Relaxed structures from a DFT study of As on Be's site in BeO (P63mc)

They can include metastable forms and reference structures, such as a clean host or a free molecule. Learned potentials proposed many of the starting structures, and made any amorphous part.

A periodic cell (1 As, 51 Be and 52 O atoms, charge -5), relaxed in r2SCAN:
104
Lattice="6.7271 6.991 0 -2.6908 9.3213 0 4.0363 2.3303 8.741" pbc="T T T"
Be 0.012 6.162 0.009
Be 2.764 10.864 0.015
Be 1.314 13.125 0.017
Be 4.001 13.258 0.018
As 0.078 1.488 0.086
Be -0.441 10.957 0.078
O 1.364 3.907 1.648
O 5.369 6.188 1.65
O 4.02 8.554 1.633
O 5.379 10.901 1.645
O 4.032 3.857 1.68
O 0.005 6.188 1.682
O 2.708 6.228 1.675
Be 5.545 7.861 1.739
O -1.321 8.489 1.683
O 1.332 8.546 1.681
Be 6.728 9.922 1.737
O 0.033 10.878 1.695
O 2.731 10.876 1.682
O 4.024 13.216 1.677
Be -1.463 10.141 1.918
Be 2.664 3.089 2.209
Be 1.349 5.422 2.189
Be 4.045 5.447 2.189
Be 0.001 7.759 2.201
Be 2.709 7.782 2.186
Be 1.344 10.099 2.17
Be 4.085 10.08 2.199
Be 2.694 12.421 2.196
Be 5.394 12.411 2.202
Be 4.037 14.787 2.192
O 6.703 8.572 2.539
O 2.675 3.099 3.841
O 4.029 5.427 3.824
O 1.352 5.454 3.825
O 2.678 7.786 3.837
O 1.371 10.087 3.822
O 4.053 10.094 3.849
O 2.697 12.424 3.826
O 5.373 12.442 3.84
O 4.039 14.773 3.825
O 0.011 7.741 3.856
O 8.167 7.697 4.025
O 5.285 7.729 4.099
Be 6.708 8.564 4.098
O 6.715 10.21 4.112
Be 2.687 6.23 4.349
Be 1.315 3.895 4.417
Be 4.019 3.88 4.358
Be 5.385 6.242 4.403
Be 1.34 8.542 4.375
Be 4.046 8.533 4.442
Be -0.006 10.843 4.394
Be 2.701 10.852 4.358
Be 4.047 13.231 4.358
Be 6.727 13.192 4.39
Be 5.395 15.546 4.416
Be 5.394 10.879 4.45
O 4.039 3.896 5.942
O 2.657 6.247 5.946
O 4.07 13.246 5.942
O 5.442 6.185 6.012
O 1.333 8.535 6.022
O 2.664 10.827 5.954
O 8.085 10.943 6.026
O 6.73 13.208 6.02
O 6.768 17.844 6.006
O 4.002 8.56 6.099
O 5.322 10.892 6.093
O 5.399 15.501 6.068
O 6.749 8.552 6.162
Be 4.052 5.482 6.55
Be 1.342 10.103 6.545
Be 8.086 12.443 6.549
Be 2.669 3.097 6.595
Be 2.695 7.764 6.607
Be 5.413 7.776 6.57
Be 8.068 7.782 6.585
Be 6.725 10.092 6.58
Be 2.727 12.416 6.552
Be 4.044 14.737 6.559
Be 6.724 14.742 6.577
Be 4.006 10.12 6.654
Be 5.334 12.416 6.676
O 4.02 6.108 7.935
O 3.399 12.061 7.879
O 8.824 9.765 7.979
O 6.706 5.421 8.197
O 2.582 7.869 8.244
O 5.628 12.41 8.228
O 8.139 12.447 8.187
O 6.736 14.749 8.231
O 8.049 17.094 8.183
O 8.044 7.613 8.256
O 5.467 7.841 8.256
O 4.04 9.958 8.277
O 6.598 10.13 8.253
Be 5.364 6.267 8.687
Be 9.376 8.531 8.706
Be 6.764 8.579 8.721
Be 2.687 10.939 8.72
Be 5.324 10.918 8.729
Be 8.007 10.857 8.686
Be 9.437 13.247 8.703

A periodic cell (1 As, 51 Be and 52 O atoms, charge -5), relaxed in r2SCAN:
104
Lattice="6.7271 6.991 0 -2.6908 9.3213 0 4.0363 2.3303 8.741" pbc="T T T"
As 0.221 1.538 0.007
Be 0.022 6.131 0.005
Be 2.789 10.879 0.013
Be -0.336 10.954 0.021
Be 1.346 13.163 0
Be 4.011 13.269 0.012
O 1.363 3.895 1.636
O 5.378 10.892 1.636
O 4.038 3.863 1.669
O 0.004 6.175 1.68
O 2.705 6.225 1.672
O 5.376 6.215 1.672
O -1.315 8.479 1.674
O 1.331 8.544 1.67
O 4.029 8.549 1.665
Be 6.716 9.899 1.672
O 0.054 10.874 1.676
O 2.739 10.88 1.682
O 4.026 13.218 1.675
Be -1.466 10.129 1.77
Be 2.657 3.078 2.188
Be 1.342 5.405 2.176
Be 4.037 5.432 2.172
Be 0.002 7.752 2.192
Be 2.683 7.781 2.176
Be 1.347 10.099 2.166
Be 4.078 10.093 2.2
Be 2.695 12.424 2.193
Be 5.393 12.404 2.198
Be 4.049 14.781 2.188
Be 5.37 7.769 2.257
O 6.723 8.54 2.463
O 2.659 3.093 3.821
O 1.335 5.446 3.814
O 4.015 5.422 3.808
O 0.003 7.743 3.849
O 2.659 7.785 3.828
O 1.363 10.088 3.821
O 2.684 12.426 3.823
O 5.36 12.437 3.842
O 4.034 14.771 3.819
O 5.235 7.704 3.933
O 4.041 10.093 3.852
O 8.147 7.708 4.049
Be 6.772 8.582 4.045
O 6.7 10.19 4.078
Be 3.996 3.873 4.341
Be 2.663 6.223 4.336
Be 1.298 3.889 4.395
Be 5.372 6.211 4.382
Be 1.328 8.546 4.376
Be 4.012 8.54 4.435
Be -0.012 10.843 4.386
Be 2.686 10.864 4.378
Be 5.387 10.874 4.448
Be 4.029 13.224 4.37
Be 6.714 13.193 4.388
Be 5.392 15.551 4.41
O 3.976 3.914 5.91
O 2.631 6.247 5.926
O 5.439 6.213 5.967
O 1.33 8.542 6.018
O 2.648 10.837 5.966
O 8.052 10.934 6.009
O 6.716 13.213 6.015
O 4.044 13.264 5.952
O 6.758 17.852 6.003
O 4.015 8.545 6.063
O 6.73 8.548 6.139
O 5.322 10.891 6.086
O 5.404 15.51 6.057
Be 4.038 5.487 6.51
Be 1.338 10.114 6.548
Be 8.067 12.439 6.539
Be 4.051 14.758 6.542
Be 2.638 3.101 6.555
Be 2.696 7.759 6.6
Be 5.41 7.775 6.598
Be 8.067 7.788 6.569
Be 6.712 10.09 6.577
Be 6.725 14.745 6.573
Be 3.997 10.138 6.657
Be 5.304 12.413 6.689
Be 2.669 12.491 6.664
O 4.007 6.141 7.878
O 3.505 11.995 7.87
O 8.902 9.829 7.987
O 6.778 5.451 8.167
O 2.581 7.87 8.238
O 5.664 12.419 8.232
O 8.149 12.443 8.182
O 6.754 14.764 8.226
O 8.058 17.108 8.189
O 8.073 7.661 8.252
O 5.483 7.817 8.257
O 4.064 9.913 8.269
O 6.63 10.124 8.253
Be 5.366 6.184 8.665
Be 6.768 8.572 8.721
Be 9.41 8.589 8.718
Be 2.708 10.936 8.714
Be 5.334 10.911 8.714
Be 8.046 10.861 8.704
Be 9.443 13.237 8.686

A periodic cell (1 As, 51 Be and 52 O atoms, charge -5), relaxed in r2SCAN:
104
Lattice="6.7271 6.991 0 -2.6908 9.3213 0 4.0363 2.3303 8.741" pbc="T T T"
Be -1.312 8.551 0.015
Be 1.365 8.576 0.012
Be 2.733 10.843 0.009
Be 5.43 10.904 0.012
Be 1.294 13.134 0.007
Be 4.006 13.255 0.063
Be -0.535 10.991 0.209
As 0.149 1.74 0.955
O 5.245 6.023 1.41
O 4.029 3.851 1.667
O 1.429 4.037 1.706
O 0.018 6.223 1.692
O 2.705 6.264 1.667
O -1.285 8.44 1.671
O 1.367 8.55 1.683
O 4.023 8.527 1.67
O 0.172 10.914 1.685
O 2.766 10.871 1.668
O 5.355 11.01 1.7
O 4.009 13.241 1.696
Be 5.404 7.592 1.786
Be 4.011 5.405 2.127
Be 2.688 3.082 2.197
Be 1.385 5.507 2.192
Be 0.03 7.757 2.194
Be 2.713 7.797 2.195
Be 1.389 10.116 2.159
Be 4.106 10.092 2.193
Be 6.766 10.289 2.218
Be 2.706 12.437 2.187
Be 5.359 12.503 2.212
Be -1.562 9.896 2.349
Be 3.982 14.929 2.286
O 6.247 7.166 2.987
O 1.377 5.464 3.845
O 4.082 5.489 3.796
O 1.397 10.096 3.839
O 2.7 12.437 3.846
O 2.722 3.13 3.865
O 0.051 7.746 3.861
O 8.222 7.718 3.94
O 2.682 7.809 3.857
O 4.029 10.142 3.854
O 6.739 10.125 3.856
O 5.433 12.395 3.873
O 4.177 14.597 3.921
Be 6.638 8.434 4.049
Be 5.485 6.386 4.269
Be 1.359 3.887 4.374
Be 4.073 3.935 4.392
Be 2.724 6.256 4.358
Be 1.343 8.553 4.389
Be 5.402 10.846 4.414
Be 0.051 10.872 4.376
Be 2.695 10.899 4.365
Be 4.094 13.156 4.419
Be 6.758 13.195 4.399
Be 5.427 15.479 4.431
O 5.208 8.003 4.596
Be 3.893 8.671 4.552
O 4.056 3.914 6.029
O 5.465 6.161 5.98
O 2.669 6.263 5.957
O 1.304 8.54 6.035
O 5.378 10.849 6.049
O 2.677 10.877 5.97
O 8.073 10.925 5.982
O 4.095 13.178 6.018
O 6.752 13.208 6.032
O 6.78 17.844 5.989
O 6.84 8.596 6.14
O 5.405 15.498 6.056
Be 5.398 7.832 6.22
O 3.836 8.656 6.206
Be 2.689 3.099 6.54
Be 4.079 5.526 6.526
Be 1.364 10.107 6.548
Be 8.076 7.762 6.557
Be 6.765 10.085 6.598
Be 2.741 12.414 6.562
Be 5.401 12.406 6.642
Be 8.113 12.439 6.555
Be 4.03 14.723 6.576
Be 6.721 14.749 6.595
Be 2.642 7.779 6.663
Be 4.003 10.149 6.665
O 4.012 5.935 7.963
O 9.122 9.896 8.007
O 3.051 12.177 8.007
O 6.677 5.424 8.212
O 8.024 7.641 8.171
O 6.711 10.116 8.242
O 5.579 12.366 8.193
O 8.147 12.434 8.202
O 6.724 14.744 8.235
O 8.085 17.086 8.168
O 2.604 7.846 8.285
O 5.419 7.848 8.254
O 4.081 10.058 8.28
Be 9.361 8.484 8.596
Be 5.337 6.287 8.691
Be 4.066 8.534 8.735
Be 6.732 8.554 8.691
Be 8.119 10.852 8.699

A periodic cell (1 As, 51 Be and 52 O atoms, charge -4, atomic moments summing to 0.7 μB), relaxed in r2SCAN:
104
Lattice="6.7271 6.991 0 -2.6908 9.3213 0 4.0363 2.3303 8.741" pbc="T T T"
Be 0.025 6.073 0.015
Be 0.005 10.894 0.002
Be 2.817 10.933 0.032
Be 4.027 13.247 0.011
O 1.353 3.878 1.664
O 4.048 3.896 1.665
O 0.008 6.165 1.692
O 2.695 6.237 1.654
O 5.385 6.24 1.662
O -1.313 8.469 1.694
O 1.319 8.562 1.656
O 4.018 8.566 1.659
O 0.096 10.893 1.686
O 2.75 10.902 1.695
O 5.389 10.889 1.673
O 4.032 13.224 1.681
Be -1.419 10.148 1.768
Be 2.689 3.094 2.184
Be 1.36 5.427 2.177
Be 4.043 5.461 2.161
Be 0.006 7.755 2.193
Be 2.67 7.795 2.16
Be 5.345 7.777 2.236
Be 1.369 10.105 2.191
Be 4.064 10.104 2.211
Be 6.726 10.14 2.25
Be 2.697 12.446 2.208
Be 5.377 12.434 2.209
Be 4.047 14.789 2.196
O 6.688 8.58 2.318
O 2.658 3.111 3.814
O 1.349 5.467 3.821
O 4.017 5.459 3.796
O 2.664 7.799 3.821
O 1.366 10.103 3.837
O 2.679 12.446 3.842
O 4.026 14.781 3.838
O 5.267 7.731 3.914
O 0.008 7.761 3.85
O 4.046 10.108 3.863
O 6.709 10.237 3.92
O 5.359 12.458 3.857
O 8.131 7.736 3.984
Be 6.749 8.543 4.004
Be 3.988 3.91 4.349
Be 2.678 6.246 4.348
Be 1.332 3.923 4.396
Be 5.364 6.22 4.39
Be 1.333 8.561 4.378
Be 4.011 8.55 4.425
Be -0.015 10.866 4.381
Be 2.683 10.888 4.395
Be 5.367 10.91 4.445
Be 4.017 13.239 4.395
Be 6.722 13.22 4.386
Be 5.389 15.566 4.396
O 3.912 3.976 5.893
O 5.41 6.225 5.991
O 2.638 6.273 5.955
O 4.012 8.54 6.045
O 1.332 8.558 6.013
O 9.431 8.556 6.006
O 2.659 10.857 5.995
O 8.014 10.938 5.993
O 6.726 13.235 6.012
O 4.046 13.258 5.993
O 5.396 15.535 6.044
O 6.717 8.573 6.089
O 5.342 10.9 6.067
Be 2.647 3.137 6.549
Be 4.016 5.484 6.53
Be 2.675 7.779 6.59
Be 5.409 7.778 6.577
Be 8.058 7.808 6.556
Be 1.33 10.127 6.557
Be 6.703 10.101 6.58
Be 8.07 12.454 6.551
Be 4.041 14.771 6.559
Be 6.726 14.776 6.575
Be 4.001 10.105 6.653
Be 2.728 12.42 6.716
Be 5.363 12.457 6.65
O 3.992 5.919 8.012
O 8.953 9.945 8.03
O 3.653 11.885 7.965
O 6.807 5.467 8.184
O 8.073 7.728 8.228
O 2.604 7.804 8.238
O 5.464 7.751 8.236
O 4.048 9.82 8.247
O 6.594 10.143 8.23
O 5.66 12.535 8.238
O 8.133 12.453 8.202
O 6.763 14.795 8.227
O 8.048 17.05 8.182
As 4.48 3.634 8.601
Be 5.375 6.137 8.703
Be 6.736 8.574 8.709
Be 9.444 8.634 8.707
Be 2.688 10.863 8.74
Be 5.24 10.942 8.676
Be 7.982 10.886 8.708
Be 9.429 13.236 8.725
Be 5.402 15.552 8.734

A periodic cell (52 Be and 52 O atoms), relaxed in HSE06:
104
Lattice="6.7271 6.991 0 -2.6908 9.3213 0 4.0363 2.3303 8.741" pbc="T T T"
Be 0 1.554 0.001
Be 1.345 3.884 0.001
Be 0 6.214 0.001
Be 2.691 6.214 0.001
Be 5.382 6.214 0.001
Be -1.345 8.545 0.001
Be 1.345 8.545 0.001
Be 4.036 8.545 0.001
Be 0 10.875 0.001
Be 2.691 10.875 0.001
Be 5.382 10.875 0.001
Be 1.345 13.205 0.001
Be 4.036 13.205 0.001
O 1.345 3.884 1.651
O 4.036 3.884 1.651
O 0 6.214 1.651
O 2.691 6.214 1.651
O 5.382 6.214 1.651
O -1.345 8.545 1.651
O 1.345 8.545 1.651
O 4.036 8.545 1.651
O 6.727 8.545 1.651
O 0 10.875 1.651
O 2.691 10.875 1.651
O 5.382 10.875 1.651
O 4.036 13.205 1.651
Be 2.691 3.107 2.186
Be 1.345 5.438 2.186
Be 4.036 5.437 2.186
Be 0 7.768 2.186
Be 2.691 7.768 2.186
Be 5.382 7.768 2.186
Be -1.345 10.098 2.186
Be 1.345 10.098 2.186
Be 4.036 10.098 2.186
Be 6.727 10.098 2.186
Be 2.691 12.429 2.186
Be 5.382 12.428 2.186
Be 4.036 14.759 2.186
O 2.691 3.107 3.837
O 1.345 5.438 3.837
O 4.036 5.438 3.837
O 0 7.768 3.837
O 2.691 7.768 3.837
O 5.382 7.768 3.837
O 8.073 7.768 3.837
O 1.345 10.098 3.837
O 4.036 10.098 3.837
O 6.727 10.098 3.837
O 2.691 12.429 3.837
O 5.382 12.429 3.837
O 4.036 14.759 3.837
Be 1.345 3.884 4.371
Be 4.036 3.884 4.371
Be 2.691 6.214 4.371
Be 5.382 6.214 4.371
Be 1.345 8.545 4.371
Be 4.036 8.545 4.371
Be 6.727 8.545 4.371
Be 0 10.875 4.371
Be 2.691 10.875 4.371
Be 5.382 10.875 4.371
Be 4.036 13.205 4.371
Be 6.727 13.205 4.371
Be 5.382 15.536 4.371
O 4.036 3.884 6.022
O 2.691 6.214 6.022
O 5.382 6.214 6.022
O 1.345 8.545 6.022
O 4.036 8.545 6.022
O 6.727 8.545 6.022
O 9.418 8.545 6.022
O 2.691 10.875 6.022
O 5.382 10.875 6.022
O 8.072 10.875 6.022
O 4.036 13.205 6.022
O 6.727 13.205 6.022
O 5.382 15.536 6.022
Be 2.691 3.107 6.556
Be 4.036 5.438 6.556
Be 2.691 7.768 6.556
Be 5.382 7.768 6.556
Be 8.073 7.768 6.556
Be 1.345 10.098 6.556
Be 4.036 10.098 6.556
Be 6.727 10.098 6.556
Be 2.691 12.429 6.556
Be 5.382 12.429 6.556
Be 8.073 12.428 6.556
Be 4.036 14.759 6.556
Be 6.727 14.759 6.556
O 4.036 5.438 8.207
O 6.727 5.438 8.207
O 2.691 7.768 8.207
O 5.382 7.768 8.207
O 8.073 7.768 8.207
O 4.036 10.098 8.207
O 6.727 10.098 8.207
O 9.418 10.098 8.207
O 2.691 12.429 8.207
O 5.382 12.429 8.207
O 8.073 12.429 8.207
O 6.727 14.759 8.207
O 8.073 17.089 8.207

A periodic cell (1 As, 51 Be and 52 O atoms, charge +3), relaxed in HSE06:
104
Lattice="6.7271 6.991 0 -2.6908 9.3213 0 4.0363 2.3303 8.741" pbc="T T T"
Be 1.47 3.984 0.045
Be 5.354 6.061 0.045
Be 0.009 6.207 0.007
Be 2.691 6.229 0.009
Be -1.323 8.384 0.045
Be 1.331 8.539 0.007
Be 3.886 8.606 0.045
Be 0.145 10.926 0.045
Be 2.685 10.89 0.006
Be 5.26 10.976 0.044
Be 1.36 13.201 0.007
Be 4.024 13.193 0.006
O 0.001 6.213 1.649
O -1.345 8.54 1.649
O 1.341 8.544 1.649
O 4.03 8.546 1.649
O 5.38 10.881 1.649
O 1.347 3.887 1.652
O 4.031 3.88 1.657
O 2.692 6.218 1.653
O 5.374 6.212 1.652
O 6.725 8.545 1.661
O 0.002 10.873 1.652
O 2.696 10.875 1.651
O 4.033 13.21 1.651
Be 2.701 3.11 2.21
Be 4.012 5.422 2.198
Be 1.348 5.468 2.199
Be 0.02 7.748 2.205
Be 2.662 7.763 2.202
Be 1.374 10.085 2.199
Be 4.025 10.108 2.213
Be 2.694 12.426 2.19
Be 5.378 12.458 2.202
Be 4.035 14.744 2.211
Be 5.252 7.698 2.26
Be -1.22 10.02 2.262
Be 6.724 10.246 2.261
O 2.689 3.106 3.849
O 1.342 5.44 3.831
O 4.036 5.437 3.846
O -0.001 7.767 3.838
O 2.689 7.771 3.834
O 5.379 7.767 3.835
O 8.074 7.763 3.836
O 1.345 10.093 3.831
O 4.038 10.095 3.837
O 6.725 10.103 3.835
O 2.691 12.427 3.846
O 5.383 12.428 3.834
O 4.039 14.761 3.835
Be 4.04 3.883 4.31
Be 2.69 10.857 4.349
Be 4.052 13.209 4.349
Be 1.337 3.902 4.362
Be 2.674 6.228 4.35
Be 5.397 6.213 4.361
Be 1.341 8.54 4.373
Be 4.023 8.55 4.383
Be 6.727 8.547 4.381
Be 0.01 10.859 4.361
Be 5.367 10.884 4.383
Be 6.724 13.209 4.373
Be 5.386 15.52 4.384
O 4.036 3.884 6.048
O 2.684 6.221 6.011
O 5.388 6.218 6.013
O 1.343 8.547 6.024
O 4.036 8.542 6.024
O 6.729 8.547 6.018
O 9.416 8.537 6.013
O 2.689 10.866 6.011
O 5.378 10.876 6.023
O 8.065 10.88 6.012
O 4.043 13.208 6.011
O 6.728 13.206 6.024
O 5.38 15.534 6.026
Be 2.653 3.087 6.362
Be 4.034 5.481 6.359
Be 2.728 12.405 6.356
Be 2.685 7.782 6.541
Be 5.384 7.782 6.542
Be 8.061 7.757 6.543
Be 1.344 10.084 6.535
Be 4.044 10.088 6.541
Be 6.712 10.097 6.542
Be 5.396 12.426 6.541
Be 8.061 12.439 6.535
Be 4.048 14.761 6.537
Be 6.728 14.758 6.55
O 6.725 5.432 8.216
O 4.037 5.484 8.187
O 2.687 7.776 8.207
O 5.39 7.774 8.205
O 8.065 7.76 8.209
O 4.037 10.088 8.204
O 6.718 10.102 8.204
O 9.376 10.075 8.187
O 2.731 12.403 8.188
O 5.39 12.426 8.208
O 8.076 12.43 8.213
O 6.726 14.759 8.213
O 8.068 17.092 8.215
As 4.031 3.883 8.711

A periodic cell (1 As, 51 Be and 52 O atoms, charge +2, net moment 1 μB), relaxed in HSE06:
104
Lattice="6.7271 6.991 0 -2.6908 9.3213 0 4.0363 2.3303 8.741" pbc="T T T"
Be 1.43 3.974 0.026
Be 5.334 6.097 0.026
Be 0.009 6.208 0.003
Be 2.689 6.225 0.005
Be -1.306 8.419 0.022
Be 1.336 8.537 0.002
Be 3.911 8.578 0.026
Be 0.128 10.89 0.024
Be 2.702 10.887 0.005
Be 5.298 10.977 0.025
Be 1.347 13.19 0.006
Be 4.019 13.211 0.005
O -0.001 6.213 1.648
O -1.346 8.545 1.647
O 1.341 8.544 1.647
O 4.032 8.546 1.649
O 5.382 10.882 1.649
O 1.344 3.884 1.652
O 4.03 3.878 1.656
O 2.691 6.216 1.653
O 5.372 6.214 1.653
O -0.001 10.87 1.651
O 2.696 10.877 1.652
O 4.03 13.212 1.652
O 6.719 8.546 1.767
Be 2.697 3.107 2.203
Be 4.017 5.424 2.197
Be 1.345 5.458 2.193
Be 0.012 7.756 2.197
Be 2.67 7.766 2.195
Be 1.365 10.088 2.192
Be 4.03 10.105 2.202
Be 2.69 12.428 2.191
Be 5.378 12.451 2.195
Be 4.034 14.752 2.199
Be 5.29 7.721 2.258
Be -1.264 10.045 2.258
Be 6.722 10.199 2.258
O 2.69 3.106 3.85
O 1.343 5.44 3.829
O 4.035 5.433 3.848
O -0.002 7.767 3.835
O 2.688 7.771 3.832
O 1.345 10.094 3.828
O 4.039 10.095 3.833
O 2.688 12.429 3.846
O 5.383 12.429 3.831
O 4.038 14.762 3.83
O 5.372 7.764 3.85
O 8.078 7.761 3.85
O 6.724 10.108 3.85
Be 4.038 3.882 4.341
Be 2.69 10.86 4.35
Be 1.339 3.9 4.366
Be 2.677 6.226 4.352
Be 5.392 6.211 4.366
Be 1.34 8.542 4.368
Be 4.023 8.548 4.381
Be 6.726 8.547 4.383
Be 0.008 10.862 4.366
Be 5.369 10.884 4.381
Be 4.049 13.21 4.35
Be 6.726 13.208 4.368
Be 5.385 15.522 4.382
O 2.68 6.227 6.002
O 5.393 6.22 6.008
O 1.339 8.549 6.019
O 4.035 8.54 6.022
O 6.729 8.549 6.021
O 9.413 8.533 6.009
O 2.691 10.857 6
O 5.375 10.878 6.022
O 8.061 10.884 6.009
O 4.052 13.209 6.001
O 6.732 13.208 6.019
O 5.379 15.529 6.024
O 4.037 3.883 6.08
Be 2.637 3.078 6.431
Be 4.034 5.501 6.427
Be 2.75 12.392 6.422
Be 2.681 7.786 6.543
Be 5.386 7.781 6.545
Be 8.061 7.752 6.546
Be 1.343 10.089 6.537
Be 4.043 10.085 6.543
Be 6.711 10.1 6.545
Be 5.401 12.428 6.543
Be 8.067 12.44 6.538
Be 4.044 14.756 6.54
Be 6.727 14.758 6.551
O 2.873 12.318 8.142
O 6.715 5.421 8.212
O 4.03 5.626 8.153
O 8.052 7.738 8.207
O 2.672 7.802 8.205
O 5.397 7.787 8.204
O 9.259 10.013 8.159
O 4.049 10.07 8.201
O 6.703 10.1 8.203
O 5.422 12.425 8.205
O 8.088 12.43 8.21
O 6.725 14.76 8.21
O 8.064 17.105 8.211
As 4.049 3.881 8.685

A periodic cell (1 As, 51 Be and 52 O atoms, charge +1), relaxed in HSE06:
104
Lattice="6.7271 6.991 0 -2.6908 9.3213 0 4.0363 2.3303 8.741" pbc="T T T"
Be 1.396 3.963 0.009
Be 5.315 6.131 0.005
Be 0.009 6.201 0
Be 2.688 6.223 0.001
Be 3.926 8.553 0.006
Be 2.721 10.886 0.004
Be 5.329 10.974 0.009
Be 1.336 13.18 0.004
Be 4.017 13.229 0.002
O -0.002 6.215 1.648
O 1.34 8.546 1.645
O 4.033 8.546 1.648
O -1.348 8.557 1.64
O -0.008 10.869 1.647
O 5.384 10.883 1.649
O 1.339 3.881 1.653
O 4.028 3.877 1.655
O 2.691 6.216 1.653
O 5.369 6.223 1.651
O 2.698 10.88 1.653
O 4.028 13.217 1.651
O 6.71 8.558 1.921
Be 2.69 3.104 2.196
Be 1.343 5.45 2.187
Be 4.023 5.428 2.194
Be 0.004 7.765 2.187
Be 2.676 7.769 2.188
Be 1.355 10.093 2.183
Be 4.036 10.103 2.192
Be 2.688 12.432 2.19
Be 5.378 12.445 2.188
Be 4.032 14.765 2.185
Be 5.32 7.745 2.275
Be -1.303 10.071 2.271
Be 6.719 10.164 2.276
O 1.343 5.444 3.824
O 4.033 5.428 3.848
O -0.003 7.767 3.83
O 2.685 7.773 3.829
O 1.345 10.094 3.821
O 4.042 10.095 3.83
O 2.686 12.43 3.844
O 5.382 12.432 3.826
O 4.037 14.768 3.823
O 2.689 3.106 3.85
O 5.354 7.756 3.881
O 8.088 7.754 3.877
O 6.722 10.128 3.882
Be 2.691 10.859 4.345
Be 4.048 13.215 4.344
Be 1.34 3.904 4.373
Be 4.036 3.88 4.367
Be 2.679 6.225 4.352
Be 5.386 6.207 4.373
Be 1.339 8.544 4.364
Be 4.02 8.546 4.386
Be 6.723 8.549 4.38
Be 0.01 10.863 4.371
Be 5.368 10.889 4.386
Be 6.727 13.209 4.364
Be 5.385 15.523 4.384
O 2.677 6.232 5.993
O 5.399 6.218 6.007
O 1.337 8.55 6.015
O 4.032 8.539 6.026
O 6.728 8.549 6.024
O 9.413 8.527 6.004
O 2.692 10.843 5.981
O 5.37 10.88 6.026
O 8.055 10.892 6.004
O 4.066 13.214 5.98
O 6.736 13.21 6.013
O 5.38 15.525 6.026
O 4.04 3.879 6.097
Be 2.621 3.071 6.474
Be 4.033 5.511 6.471
Be 2.677 7.786 6.547
Be 5.387 7.777 6.548
Be 8.061 7.75 6.548
Be 1.342 10.095 6.537
Be 4.04 10.083 6.549
Be 6.71 10.102 6.548
Be 2.778 12.378 6.456
Be 5.405 12.431 6.546
Be 8.072 12.44 6.54
Be 4.042 14.75 6.542
Be 6.727 14.758 6.553
O 4.024 5.698 8.121
O 9.167 9.972 8.115
O 2.995 12.256 8.072
O 6.71 5.411 8.207
O 8.04 7.717 8.206
O 2.659 7.818 8.204
O 5.404 7.792 8.204
O 4.061 10.043 8.201
O 6.682 10.099 8.202
O 5.46 12.428 8.204
O 8.098 12.431 8.206
O 6.727 14.763 8.209
O 8.063 17.12 8.204
As 4.064 3.859 8.695
Be 2.753 10.783 8.734
Be 5.372 10.867 8.737
Be 4.155 13.186 8.738

A periodic cell (1 As, 51 Be and 52 O atoms, net moment 1 μB), relaxed in HSE06:
104
Lattice="6.7271 6.991 0 -2.6908 9.3213 0 4.0363 2.3303 8.741" pbc="T T T"
As 0.02 1.259 0.104
O 0 6.218 1.643
O 2.693 6.226 1.65
O 1.343 8.553 1.643
O 4.043 8.551 1.643
O -0.014 10.871 1.643
O 2.7 10.885 1.649
O 5.386 10.889 1.647
O 4.025 13.224 1.648
O 1.338 3.889 1.651
O 4.025 3.88 1.65
O 5.358 6.221 1.665
O -1.331 8.549 1.66
O 6.716 8.57 2.034
Be 2.679 3.111 2.182
Be 1.345 5.449 2.172
Be 4.02 5.43 2.192
Be 0.009 7.763 2.185
Be 2.685 7.777 2.179
Be 1.353 10.101 2.174
Be 4.048 10.11 2.18
Be 2.686 12.438 2.182
Be 5.378 12.444 2.173
Be 4.033 14.773 2.181
Be 5.324 7.749 2.302
Be -1.302 10.072 2.3
Be 6.72 10.167 2.265
O 2.686 3.111 3.84
O 4.03 5.433 3.841
O 1.345 5.454 3.814
O 0.002 7.77 3.83
O 2.686 7.783 3.822
O 1.348 10.101 3.814
O 4.043 10.102 3.827
O 2.688 12.438 3.833
O 5.382 12.442 3.819
O 4.039 14.777 3.82
O 5.342 7.759 3.904
O 8.102 7.753 3.9
O 6.719 10.15 3.893
Be 2.693 10.869 4.34
Be 4.048 13.225 4.337
Be 1.338 3.916 4.367
Be 4.032 3.889 4.376
Be 2.681 6.23 4.352
Be 5.381 6.209 4.383
Be 1.342 8.549 4.36
Be 4.016 8.554 4.395
Be 6.723 8.561 4.378
Be 0.015 10.874 4.375
Be 5.369 10.9 4.385
Be 6.729 13.213 4.359
Be 5.389 15.525 4.391
O 2.669 6.242 5.976
O 5.41 6.226 5.996
O 4.03 8.549 6.03
O 9.419 8.537 5.996
O 1.338 8.553 6.004
O 6.731 8.563 6.025
O 2.69 10.854 5.971
O 5.362 10.893 6.026
O 8.049 10.909 5.988
O 4.07 13.229 5.963
O 6.732 13.219 6.007
O 5.385 15.533 6.026
O 4.038 3.885 6.061
Be 2.764 12.409 6.45
Be 2.628 3.099 6.471
Be 4.034 5.516 6.534
Be 8.067 7.764 6.55
Be 1.343 10.099 6.529
Be 6.71 10.116 6.546
Be 5.399 12.444 6.545
Be 8.078 12.451 6.537
Be 4.037 14.762 6.543
Be 2.679 7.782 6.556
Be 5.388 7.777 6.558
Be 4.032 10.095 6.555
Be 6.729 14.766 6.551
O 3.032 12.277 8.029
O 4.03 5.8 8.069
O 9.107 9.972 8.063
O 6.719 5.426 8.198
O 8.045 7.723 8.205
O 2.647 7.838 8.204
O 5.419 7.82 8.205
O 4.051 10.057 8.204
O 6.672 10.117 8.2
O 5.463 12.442 8.202
O 8.093 12.445 8.195
O 6.724 14.768 8.204
O 8.058 17.098 8.181
Be 5.378 6.273 8.715
Be 4.043 8.536 8.728
Be 9.364 8.491 8.735
Be 6.727 8.565 8.735
Be 2.731 10.817 8.728
Be 5.366 10.879 8.731
Be 7.975 10.901 8.722
Be 4.141 13.208 8.716
Be 6.765 13.223 8.736
Be 9.423 13.279 8.716
Be 5.365 15.52 8.736
Be 8.053 15.559 8.735
